Relaxed structures: CaPd2Si2

One point defect at a time was put into CaPd2Si2: Si vacancy; Pd vacancy. The perfect cell has 25 atoms. Its lattice was held, and the atoms relaxed.

A neutral Si vacancy in CaPd2Si2 (I4/mmm), 25-atom cell, relaxed in PBEsol (VASP):
{"group": "I4", "cell": {"a": 9.301, "c": 9.862}, "sites": [["Ca", "2a", 0, 0, 0.2002], ["Ca", "8c", 0.0974, 0.7065, 0.6991], ["Pd", "4b", 0, 0.5, 0.4489], ["Pd", "8c", 0.1004, 0.2033, 0.9532], ["Pd", "8c", 0.1007, 0.202, 0.4452], ["Si", "2a", 0, 0, 0.8333], ["Si", "8c", 0.0992, 0.7008, 0.3208], ["Si", "8c", 0.1025, 0.6983, 0.0792]]}

A neutral Pd vacancy in CaPd2Si2 (I4/mmm), 25-atom cell, relaxed in PBEsol (VASP):
{"group": "I-4", "cell": {"a": 9.301, "c": 9.862}, "sites": [["Ca", "2a", 0, 0, 0], ["Ca", "8g", 0.0998, 0.698, 0.4953], ["Pd", "2d", 0, 0.5, 0.75], ["Pd", "8g", 0.101, 0.2006, 0.7494], ["Pd", "8g", 0.1032, 0.1968, 0.2495], ["Si", "4e", 0, 0, 0.379], ["Si", "8g", 0.0971, 0.6948, 0.1296], ["Si", "8g", 0.098, 0.6979, 0.8838]]}
